Relaxed structures: TiRhCuAl

In TiRhCuAl, one Al atom in 8 was replaced by Si, Zn or Ga. All runs used one cell of 32 atoms, in which the atoms and the lattice relaxed.

Si substituting for Al in TiRhCuAl (F-43m), 1 in 8, relaxed in r2SCAN:
{"group": "F-43m", "cell": {"a": 12.072}, "sites": [["Al", "4c", 0.25, 0.25, 0.25], ["Al", "24f", 0, 0, 0.2506], ["Cu", "16e", 0.1248, 0.1248, 0.3752], ["Cu", "16e", 0.1254, 0.1254, 0.8746], ["Rh", "16e", 0.1251, 0.1251, 0.1251], ["Rh", "16e", 0.1274, 0.1274, 0.6274], ["Si", "4d", 0.25, 0.25, 0.75], ["Ti", "4a", 0, 0, 0], ["Ti", "4b", 0, 0, 0.5], ["Ti", "24g", 0.0003, 0.25, 0.75]]}

Si substituting for Al in TiRhCuAl (F-43m), 1 in 8, relaxed in PBEsol:
{"group": "F-43m", "cell": {"a": 12.022}, "sites": [["Al", "4c", 0.25, 0.25, 0.25], ["Al", "24f", 0, 0, 0.2506], ["Cu", "16e", 0.1247, 0.1247, 0.3753], ["Cu", "16e", 0.1254, 0.1254, 0.8746], ["Rh", "16e", 0.1251, 0.1251, 0.1251], ["Rh", "16e", 0.1274, 0.1274, 0.6274], ["Si", "4d", 0.25, 0.25, 0.75], ["Ti", "4a", 0, 0, 0], ["Ti", "4b", 0, 0, 0.5], ["Ti", "24g", 0.0003, 0.25, 0.75]]}

Zn substituting for Al in TiRhCuAl (F-43m), 1 in 8, relaxed in r2SCAN:
{"group": "F-43m", "cell": {"a": 12.087}, "sites": [["Al", "4c", 0.25, 0.25, 0.25], ["Al", "24f", 0, 0, 0.2497], ["Cu", "16e", 0.125, 0.125, 0.875], ["Cu", "16e", 0.1259, 0.1259, 0.3741], ["Rh", "16e", 0.1231, 0.1231, 0.6231], ["Rh", "16e", 0.1251, 0.1251, 0.1251], ["Ti", "4a", 0, 0, 0], ["Ti", "4b", 0, 0, 0.5], ["Ti", "24g", 0.0013, 0.25, 0.75], ["Zn", "4d", 0.25, 0.25, 0.75]]}

Zn substituting for Al in TiRhCuAl (F-43m), 1 in 8, relaxed in PBEsol:
{"group": "F-43m", "cell": {"a": 12.036}, "sites": [["Al", "4c", 0.25, 0.25, 0.25], ["Al", "24f", 0, 0, 0.2497], ["Cu", "16e", 0.1251, 0.1251, 0.8749], ["Cu", "16e", 0.126, 0.126, 0.374], ["Rh", "16e", 0.1231, 0.1231, 0.6231], ["Rh", "16e", 0.1251, 0.1251, 0.1251], ["Ti", "4a", 0, 0, 0], ["Ti", "4b", 0, 0, 0.5], ["Ti", "24g", 0.0014, 0.25, 0.75], ["Zn", "4d", 0.25, 0.25, 0.75]]}

Ga substituting for Al in TiRhCuAl (F-43m), 1 in 8, relaxed in r2SCAN:
{"group": "F-43m", "cell": {"a": 12.092}, "sites": [["Al", "4c", 0.25, 0.25, 0.25], ["Al", "24f", 0, 0, 0.2501], ["Cu", "16e", 0.1243, 0.1243, 0.8757], ["Cu", "16e", 0.1254, 0.1254, 0.3746], ["Ga", "4d", 0.25, 0.25, 0.75], ["Rh", "16e", 0.1239, 0.1239, 0.6239], ["Rh", "16e", 0.1251, 0.1251, 0.1251], ["Ti", "4a", 0, 0, 0], ["Ti", "4b", 0, 0, 0.5], ["Ti", "24g", 0.0006, 0.25, 0.75]]}

Ga substituting for Al in TiRhCuAl (F-43m), 1 in 8, relaxed in PBEsol:
{"group": "F-43m", "cell": {"a": 12.041}, "sites": [["Al", "4c", 0.25, 0.25, 0.25], ["Al", "24f", 0, 0, 0.2501], ["Cu", "16e", 0.1244, 0.1244, 0.8756], ["Cu", "16e", 0.1254, 0.1254, 0.3746], ["Ga", "4d", 0.25, 0.25, 0.75], ["Rh", "16e", 0.1239, 0.1239, 0.6239], ["Rh", "16e", 0.1251, 0.1251, 0.1251], ["Ti", "4a", 0, 0, 0], ["Ti", "4b", 0, 0, 0.5], ["Ti", "24g", 0.0007, 0.25, 0.75]]}
